Relaxed structures: SrFe2PbO6

In SrFe2PbO6, every Sr atom was replaced by Ca or Ba. Each began in the structure of SrFe2PbO6, and the atoms and the lattice relaxed within its symmetry.

BaFe2PbO6 (P4/mmm), held on the lattice of SrFe2PbO6, spin-polarized, relaxed in PBE (Quantum ESPRESSO):
{"group": "P4/mmm", "cell": {"a": 3.87, "c": 7.75}, "sites": [["Ba", "1a", 0, 0, 0], ["Fe", "2h", 0.5, 0.5, 0.2534], ["O", "1c", 0.5, 0.5, 0], ["O", "1d", 0.5, 0.5, 0.5], ["O", "4i", 0, 0.5, 0.2562], ["Pb", "1b", 0, 0, 0.5]]}
